Relaxed structures: KNaRu2O6

In KNaRu2O6, one K atom in 4 was replaced by Sr, Cs or Ba. All runs used one cell of 40 atoms, in which the atoms and the lattice relaxed.

KNaRu2O6 (C2/c), spin-polarized, not the ground state, relaxed in r2SCAN+D3(BJ):
{"group": "C2/c", "cell": {"a": 8.203, "b": 12.763, "c": 6.96, "beta": 101.16}, "sites": [["K", "4e", 0, 0.0678, 0.75], ["Na", "4e", 0, 0.3561, 0.25], ["O", "8f", 0.0478, 0.348, 0.5907], ["O", "8f", 0.2076, 0.0515, 0.1162], ["O", "8f", 0.247, 0.295, 0.1585], ["Ru", "8f", 0.169, 0.3383, 0.8734]]}

Sr substituting for K in KNaRu2O6 (C2/c), 1 in 4, spin-polarized, not the ground state, relaxed in HSE06:
{"group": "C2", "cell": {"a": 14.583, "b": 13.396, "c": 7.987, "beta": 109.73}, "sites": [["K", "2b", 0, 0.6888, 0.5], ["K", "4c", 0.2472, 0.5578, 0.7424], ["Na", "2a", 0, 0.8053, 0], ["Na", "2b", 0, 0.2716, 0.5], ["Na", "4c", 0.2483, 0.9716, 0.7519], ["O", "4c", 0.0448, 0.3188, 0.811], ["O", "4c", 0.0466, 0.836, 0.3113], ["O", "4c", 0.0608, 0.5476, 0.7484], ["O", "4c", 0.0618, 0.0615, 0.2416], ["O", "4c", 0.08, 0.4679, 0.124], ["O", "4c", 0.0815, 0.995, 0.6305], ["O", "4c", 0.1707, 0.7795, 0.1269], ["O", "4c", 0.1714, 0.2778, 0.6244], ["O", "4c", 0.1804, 0.1841, 0.9887], ["O", "4c", 0.1852, 0.6957, 0.4974], ["O", "4c", 0.2019, 0.4133, 0.9491], ["O", "4c", 0.2028, 0.9233, 0.4532], ["Ru", "4c", 0.0594, 0.967, 0.3962], ["Ru", "4c", 0.0604, 0.4516, 0.8879], ["Ru", "4c", 0.1866, 0.7954, 0.3648], ["Ru", "4c", 0.1897, 0.2849, 0.8611], ["Sr", "2a", 0, 0.1768, 0]]}

Sr substituting for K in KNaRu2O6 (C2/c), 1 in 4, spin-polarized, not the ground state, relaxed in PBEsol:
{"group": "C2", "cell": {"a": 14.545, "b": 13.232, "c": 8.017, "beta": 110.17}, "sites": [["K", "2b", 0, 0.6929, 0.5], ["K", "4c", 0.2455, 0.5586, 0.7471], ["Na", "2a", 0, 0.7786, 0], ["Na", "2b", 0, 0.2857, 0.5], ["Na", "4c", 0.2495, 0.9725, 0.7478], ["O", "4c", 0.0419, 0.3237, 0.8124], ["O", "4c", 0.0475, 0.8346, 0.2976], ["O", "4c", 0.0622, 0.5554, 0.7449], ["O", "4c", 0.0627, 0.0675, 0.2456], ["O", "4c", 0.0793, 0.9826, 0.6245], ["O", "4c", 0.0804, 0.4816, 0.1267], ["O", "4c", 0.1695, 0.2735, 0.6244], ["O", "4c", 0.1728, 0.1806, 0.9914], ["O", "4c", 0.1732, 0.7691, 0.1208], ["O", "4c", 0.1852, 0.6922, 0.4966], ["O", "4c", 0.201, 0.4139, 0.9541], ["O", "4c", 0.2026, 0.923, 0.4455], ["Ru", "4c", 0.06, 0.4588, 0.8902], ["Ru", "4c", 0.0607, 0.9656, 0.3869], ["Ru", "4c", 0.1863, 0.2839, 0.8626], ["Ru", "4c", 0.1894, 0.7914, 0.3575], ["Sr", "2a", 0, 0.1857, 0]]}

Sr substituting for K in KNaRu2O6 (C2/c), 1 in 4, spin-polarized, not the ground state, relaxed in r2SCAN:
{"group": "C2", "cell": {"a": 14.608, "b": 13.174, "c": 8.024, "beta": 110.47}, "sites": [["K", "2b", 0, 0.6911, 0.5], ["K", "4c", 0.2468, 0.5543, 0.7425], ["Na", "2a", 0, 0.7996, 0], ["Na", "2b", 0, 0.2621, 0.5], ["Na", "4c", 0.2489, 0.9799, 0.7519], ["O", "4c", 0.0437, 0.3196, 0.8079], ["O", "4c", 0.046, 0.8359, 0.308], ["O", "4c", 0.0622, 0.5546, 0.7509], ["O", "4c", 0.0639, 0.0672, 0.2455], ["O", "4c", 0.0805, 0.471, 0.1263], ["O", "4c", 0.0812, 0.9975, 0.6321], ["O", "4c", 0.1702, 0.7782, 0.1236], ["O", "4c", 0.1712, 0.2746, 0.6239], ["O", "4c", 0.1787, 0.1793, 0.9894], ["O", "4c", 0.1837, 0.6865, 0.4898], ["O", "4c", 0.2028, 0.4141, 0.9533], ["O", "4c", 0.2039, 0.9217, 0.4587], ["Ru", "4c", 0.0606, 0.9687, 0.3969], ["Ru", "4c", 0.0607, 0.4549, 0.8886], ["Ru", "4c", 0.1867, 0.792, 0.3634], ["Ru", "4c", 0.1896, 0.283, 0.862], ["Sr", "2a", 0, 0.1815, 0]]}

Sr substituting for K in KNaRu2O6 (C2/c), 1 in 4, spin-polarized, not the ground state, relaxed in r2SCAN+D3(BJ):
{"group": "C2", "cell": {"a": 14.584, "b": 12.875, "c": 8.017, "beta": 110.86}, "sites": [["K", "2b", 0, 0.6917, 0.5], ["K", "4c", 0.2469, 0.5519, 0.7418], ["Na", "2a", 0, 0.7935, 0], ["Na", "2b", 0, 0.25, 0.5], ["Na", "4c", 0.2496, 0.9892, 0.7514], ["O", "4c", 0.0436, 0.3201, 0.8058], ["O", "4c", 0.0455, 0.8348, 0.3065], ["O", "4c", 0.0646, 0.5615, 0.7574], ["O", "4c", 0.0659, 0.0715, 0.2506], ["O", "4c", 0.0805, 0.4732, 0.1282], ["O", "4c", 0.0812, 0.0009, 0.634], ["O", "4c", 0.1697, 0.7779, 0.1213], ["O", "4c", 0.1712, 0.2729, 0.6239], ["O", "4c", 0.1784, 0.1751, 0.9877], ["O", "4c", 0.1818, 0.6777, 0.4792], ["O", "4c", 0.2036, 0.4152, 0.9572], ["O", "4c", 0.2044, 0.9201, 0.4641], ["Ru", "4c", 0.0613, 0.9698, 0.3991], ["Ru", "4c", 0.0613, 0.4577, 0.8901], ["Ru", "4c", 0.1864, 0.7891, 0.362], ["Ru", "4c", 0.1896, 0.2819, 0.8626], ["Sr", "2a", 0, 0.1833, 0]]}

Cs substituting for K in KNaRu2O6 (C2/c), 1 in 4, spin-polarized, not the ground state, relaxed in HSE06:
{"group": "C2", "cell": {"a": 14.801, "b": 14.034, "c": 8.202, "beta": 111.53}, "sites": [["Cs", "2a", 0, 0.1859, 0], ["K", "2b", 0, 0.6872, 0.5], ["K", "4c", 0.2474, 0.5612, 0.743], ["Na", "2a", 0, 0.7948, 0], ["Na", "2b", 0, 0.2973, 0.5], ["Na", "4c", 0.2498, 0.9555, 0.7541], ["O", "4c", 0.0486, 0.8264, 0.3065], ["O", "4c", 0.0501, 0.3363, 0.7967], ["O", "4c", 0.0601, 0.555, 0.763], ["O", "4c", 0.0682, 0.0446, 0.2718], ["O", "4c", 0.0785, 0.9599, 0.6279], ["O", "4c", 0.0792, 0.465, 0.1228], ["O", "4c", 0.1689, 0.7897, 0.1282], ["O", "4c", 0.1706, 0.2847, 0.6264], ["O", "4c", 0.1894, 0.6931, 0.4836], ["O", "4c", 0.1991, 0.2077, 0.9977], ["O", "4c", 0.203, 0.4251, 0.9442], ["O", "4c", 0.2046, 0.913, 0.4598], ["Ru", "4c", 0.0606, 0.458, 0.8894], ["Ru", "4c", 0.0626, 0.9489, 0.3963], ["Ru", "4c", 0.1903, 0.7923, 0.3626], ["Ru", "4c", 0.1922, 0.3009, 0.8596]]}

Cs substituting for K in KNaRu2O6 (C2/c), 1 in 4, spin-polarized, not the ground state, relaxed in PBEsol:
{"group": "C2", "cell": {"a": 14.756, "b": 13.78, "c": 8.222, "beta": 111.78}, "sites": [["Cs", "2a", 0, 0.1894, 0], ["K", "2b", 0, 0.6886, 0.5], ["K", "4c", 0.2473, 0.5602, 0.7449], ["Na", "2a", 0, 0.7914, 0], ["Na", "2b", 0, 0.292, 0.5], ["Na", "4c", 0.2498, 0.9589, 0.7541], ["O", "4c", 0.048, 0.8273, 0.304], ["O", "4c", 0.0503, 0.3365, 0.7929], ["O", "4c", 0.0626, 0.5606, 0.7627], ["O", "4c", 0.0709, 0.0505, 0.2703], ["O", "4c", 0.0779, 0.9647, 0.6283], ["O", "4c", 0.0786, 0.4676, 0.1235], ["O", "4c", 0.1692, 0.7854, 0.1275], ["O", "4c", 0.1716, 0.2806, 0.6256], ["O", "4c", 0.1863, 0.6879, 0.4852], ["O", "4c", 0.1981, 0.202, 0.9999], ["O", "4c", 0.2034, 0.4244, 0.9465], ["O", "4c", 0.2046, 0.9128, 0.4618], ["Ru", "4c", 0.0608, 0.4603, 0.8892], ["Ru", "4c", 0.0628, 0.9524, 0.396], ["Ru", "4c", 0.1895, 0.7895, 0.3626], ["Ru", "4c", 0.192, 0.2978, 0.8593]]}

Cs substituting for K in KNaRu2O6 (C2/c), 1 in 4, spin-polarized, not the ground state, relaxed in r2SCAN:
{"group": "C2", "cell": {"a": 14.833, "b": 13.793, "c": 8.23, "beta": 112.24}, "sites": [["Cs", "2a", 0, 0.1895, 0], ["K", "2b", 0, 0.6889, 0.5], ["K", "4c", 0.248, 0.5593, 0.7445], ["Na", "2a", 0, 0.7893, 0], ["Na", "2b", 0, 0.2918, 0.5], ["Na", "4c", 0.2498, 0.9606, 0.7537], ["O", "4c", 0.0476, 0.8259, 0.3033], ["O", "4c", 0.0497, 0.3368, 0.7923], ["O", "4c", 0.0616, 0.5612, 0.7652], ["O", "4c", 0.0696, 0.0497, 0.2738], ["O", "4c", 0.0788, 0.9614, 0.6298], ["O", "4c", 0.0795, 0.4665, 0.1249], ["O", "4c", 0.1684, 0.7879, 0.1262], ["O", "4c", 0.1705, 0.2826, 0.6249], ["O", "4c", 0.1882, 0.6873, 0.4824], ["O", "4c", 0.1997, 0.2028, 0.9989], ["O", "4c", 0.2041, 0.4255, 0.9473], ["O", "4c", 0.2055, 0.9129, 0.4625], ["Ru", "4c", 0.0608, 0.4604, 0.8897], ["Ru", "4c", 0.0627, 0.9507, 0.3966], ["Ru", "4c", 0.19, 0.7898, 0.3623], ["Ru", "4c", 0.1923, 0.2989, 0.8598]]}

Cs substituting for K in KNaRu2O6 (C2/c), 1 in 4, spin-polarized, not the ground state, relaxed in r2SCAN+D3(BJ):
{"group": "C2", "cell": {"a": 14.831, "b": 13.343, "c": 8.245, "beta": 112.74}, "sites": [["Cs", "2a", 0, 0.1912, 0], ["K", "2b", 0, 0.6902, 0.5], ["K", "4c", 0.2489, 0.5579, 0.7444], ["Na", "2a", 0, 0.7776, 0], ["Na", "2b", 0, 0.283, 0.5], ["Na", "4c", 0.25, 0.9699, 0.752], ["O", "4c", 0.0472, 0.8248, 0.2991], ["O", "4c", 0.0495, 0.3374, 0.7885], ["O", "4c", 0.0634, 0.5699, 0.7734], ["O", "4c", 0.0712, 0.0576, 0.2835], ["O", "4c", 0.0791, 0.9613, 0.6313], ["O", "4c", 0.0796, 0.4684, 0.1263], ["O", "4c", 0.168, 0.7864, 0.1238], ["O", "4c", 0.1704, 0.2804, 0.6244], ["O", "4c", 0.1867, 0.6793, 0.4741], ["O", "4c", 0.1988, 0.1961, 0.9946], ["O", "4c", 0.2047, 0.4269, 0.951], ["O", "4c", 0.2061, 0.913, 0.4645], ["Ru", "4c", 0.0613, 0.4636, 0.8913], ["Ru", "4c", 0.0629, 0.9523, 0.3979], ["Ru", "4c", 0.1897, 0.787, 0.3598], ["Ru", "4c", 0.1922, 0.297, 0.8594]]}

Ba substituting for K in KNaRu2O6 (C2/c), 1 in 4, spin-polarized, not the ground state, relaxed in HSE06:
{"group": "C2", "cell": {"a": 14.66, "b": 13.643, "c": 8.031, "beta": 110.18}, "sites": [["Ba", "2a", 0, 0.1758, 0], ["K", "2b", 0, 0.6879, 0.5], ["K", "4c", 0.2455, 0.5562, 0.7369], ["Na", "2a", 0, 0.809, 0], ["Na", "2b", 0, 0.2824, 0.5], ["Na", "4c", 0.248, 0.9689, 0.7545], ["O", "4c", 0.0474, 0.8335, 0.3154], ["O", "4c", 0.0474, 0.3225, 0.8065], ["O", "4c", 0.0598, 0.5476, 0.7512], ["O", "4c", 0.0648, 0.054, 0.2472], ["O", "4c", 0.0797, 0.4647, 0.1238], ["O", "4c", 0.0811, 0.9895, 0.6334], ["O", "4c", 0.1692, 0.7845, 0.1291], ["O", "4c", 0.1718, 0.2805, 0.6236], ["O", "4c", 0.1862, 0.6952, 0.4953], ["O", "4c", 0.1886, 0.1906, 0.9909], ["O", "4c", 0.2024, 0.4162, 0.9466], ["O", "4c", 0.2036, 0.92, 0.4595], ["Ru", "4c", 0.0604, 0.9619, 0.4005], ["Ru", "4c", 0.0605, 0.4518, 0.8879], ["Ru", "4c", 0.187, 0.7952, 0.3674], ["Ru", "4c", 0.192, 0.2896, 0.8598]]}

Ba substituting for K in KNaRu2O6 (C2/c), 1 in 4, spin-polarized, not the ground state, relaxed in PBEsol (doubtful):
{"group": "C2", "cell": {"a": 14.565, "b": 13.501, "c": 8.028, "beta": 110.17}, "sites": [["Ba", "2a", 0, 0.1818, 0], ["K", "2b", 0, 0.687, 0.5], ["K", "4c", 0.246, 0.5546, 0.7412], ["Na", "2a", 0, 0.7963, 0], ["Na", "2b", 0, 0.2877, 0.5], ["Na", "4c", 0.2494, 0.9745, 0.7538], ["O", "4c", 0.0465, 0.325, 0.8076], ["O", "4c", 0.0467, 0.8329, 0.3137], ["O", "4c", 0.0632, 0.5528, 0.7479], ["O", "4c", 0.0655, 0.058, 0.2489], ["O", "4c", 0.0795, 0.4743, 0.1262], ["O", "4c", 0.0805, 0.9902, 0.6326], ["O", "4c", 0.1694, 0.7777, 0.1268], ["O", "4c", 0.1721, 0.277, 0.6231], ["O", "4c", 0.1848, 0.1865, 0.9949], ["O", "4c", 0.1859, 0.6883, 0.4945], ["O", "4c", 0.2023, 0.918, 0.4609], ["O", "4c", 0.2029, 0.4156, 0.9515], ["Ru", "4c", 0.0604, 0.9625, 0.3977], ["Ru", "4c", 0.0612, 0.4564, 0.8897], ["Ru", "4c", 0.1874, 0.7913, 0.366], ["Ru", "4c", 0.191, 0.2877, 0.8612]]}

Ba substituting for K in KNaRu2O6 (C2/c), 1 in 4, spin-polarized, not the ground state, relaxed in r2SCAN:
{"group": "C2", "cell": {"a": 14.691, "b": 13.457, "c": 8.062, "beta": 111.01}, "sites": [["Ba", "2a", 0, 0.1808, 0], ["K", "2b", 0, 0.6895, 0.5], ["K", "4c", 0.2451, 0.5532, 0.7378], ["Na", "2a", 0, 0.8056, 0], ["Na", "2b", 0, 0.275, 0.5], ["Na", "4c", 0.2485, 0.976, 0.755], ["O", "4c", 0.0466, 0.8335, 0.3127], ["O", "4c", 0.0467, 0.3232, 0.8021], ["O", "4c", 0.0609, 0.5536, 0.7532], ["O", "4c", 0.067, 0.0587, 0.2504], ["O", "4c", 0.0801, 0.466, 0.1259], ["O", "4c", 0.0808, 0.9917, 0.6352], ["O", "4c", 0.1685, 0.7833, 0.1267], ["O", "4c", 0.1716, 0.2777, 0.622], ["O", "4c", 0.185, 0.6878, 0.4908], ["O", "4c", 0.1883, 0.1862, 0.9919], ["O", "4c", 0.2033, 0.4167, 0.95], ["O", "4c", 0.2047, 0.9188, 0.4644], ["Ru", "4c", 0.0608, 0.4543, 0.8881], ["Ru", "4c", 0.0615, 0.9635, 0.4011], ["Ru", "4c", 0.1871, 0.7924, 0.3671], ["Ru", "4c", 0.1922, 0.2878, 0.8602]]}

Ba substituting for K in KNaRu2O6 (C2/c), 1 in 4, spin-polarized, not the ground state, relaxed in r2SCAN+D3(BJ):
{"group": "C2", "cell": {"a": 14.675, "b": 13.158, "c": 8.051, "beta": 111.46}, "sites": [["Ba", "2a", 0, 0.1832, 0], ["K", "2b", 0, 0.69, 0.5], ["K", "4c", 0.2452, 0.5511, 0.7379], ["Na", "2a", 0, 0.8008, 0], ["Na", "2b", 0, 0.2631, 0.5], ["Na", "4c", 0.2491, 0.9848, 0.7555], ["O", "4c", 0.0461, 0.833, 0.3116], ["O", "4c", 0.0467, 0.3232, 0.7982], ["O", "4c", 0.0625, 0.5598, 0.7595], ["O", "4c", 0.0691, 0.0633, 0.2556], ["O", "4c", 0.0803, 0.4665, 0.1276], ["O", "4c", 0.0808, 0.9951, 0.6374], ["O", "4c", 0.1679, 0.783, 0.1252], ["O", "4c", 0.1717, 0.2759, 0.6209], ["O", "4c", 0.1832, 0.6806, 0.4829], ["O", "4c", 0.1883, 0.1817, 0.9893], ["O", "4c", 0.204, 0.4175, 0.9528], ["O", "4c", 0.2053, 0.918, 0.4697], ["Ru", "4c", 0.0611, 0.4562, 0.889], ["Ru", "4c", 0.0621, 0.9652, 0.4035], ["Ru", "4c", 0.1867, 0.7902, 0.3665], ["Ru", "4c", 0.1924, 0.2864, 0.8597]]}
